Computed properties of CrGa2Se4 (P-3m1)

CrGa2Se4 was built from CrGa2S4 (P-3m1) by replacing S by Se.

Method
We optimised the atoms and lattice with plane-wave r2SCAN+rVV10 in our DFT code, keeping the symmetry. We then ran TM (VASP) on the result. For comparison we relaxed it with rVV10 (our DFT code).

Computing times, on virtual CPUs of a shared AMD EPYC server
Method | k-points | One run
r2SCAN+rVV10 (our DFT code) | 12×12×3 | 60 s on 2 CPUs
rVV10 (our DFT code) | 12×12×3 | 79 s on 1 CPU
TM (VASP) | 12×12×3 | not given
r2SCAN (VASP) | 12×12×3 | not given
HSE06 (VASP) | 7×7×2 | not given
PBEsol+DMFT (w2dynamics) | 10×10×4 | not given
One run is the wall time to compute the 7-atom cell from scratch, at fixed geometry with those k-points, plus any analysis of its bands, orbitals and charges, which differs between methods. DMFT's k-points and times are for primitive cells, which can have fewer atoms, and one run covers its bands and all the iterations of its loop.

TM is Tao and Mo's meta-GGA, which comes from an expansion of the density matrix. The density of states is a broadened average over interpolated bands, and can be 20% or more from the value at the Fermi level itself. Bulk CrGa2Se4 was computed with parallel spins. At its relaxed geometry under rVV10, the lower of two antiparallel starts ends within 15 meV per magnetic atom, so the true order is left open.

Properties
Property | Method and value
Formation energy (eV/atom) | r2SCAN+rVV10 gives −0.686, rVV10 gives −0.477
Spin moment per atom (μB) | r2SCAN+rVV10 gives 0.55, rVV10 gives 0.51, TM gives 0.54
Volume per atom (Å³) | r2SCAN+rVV10 gives 23.50, rVV10 gives 24.49
Bulk modulus (GPa) | rVV10 gives 38
Density of states at E_F (states/eV per atom) | r2SCAN+rVV10 gives 0.38, rVV10 gives 0.43, TM gives 0.45

It has no band gap in r2SCAN+rVV10, and the states at the Fermi level are mainly Cr d and Se p. The hybrid HSE06 in our DFT code has no result, as its electronic state failed the program's own checks. Dynamical mean-field theory (PBEsol+DMFT in w2dynamics; U = 5.7 eV and J = 0.7 eV on Cr d; a static U of 3 eV on Se p) describes the paramagnet at 600 K. Such results depend on U and J, and some true Mott insulators stay metals. The paramagnet is a bad metal, in which d electrons of Cr scatter too strongly to form quasiparticles, so it has no mass enhancement. It has unscreened d moments of up to 4.0 μB.

Stability
At 0 K, r2SCAN+rVV10 finds no imaginary vibration at the zone centre.

Structure
The crystal is trigonal (P-3m1). Its primitive cell in fractional coordinates:
a, b, c = 3.85, 3.85, 12.811 Å; α, β, γ = 90°, 90°, 120°
Se 0.3333 0.6667 0.1046
Se 0.6667 0.3333 0.8954
Se 0.3333 0.6667 0.6254
Se 0.6667 0.3333 0.3746
Cr 0 0 0
Ga 0.3333 0.6667 0.2897
Ga 0.6667 0.3333 0.7103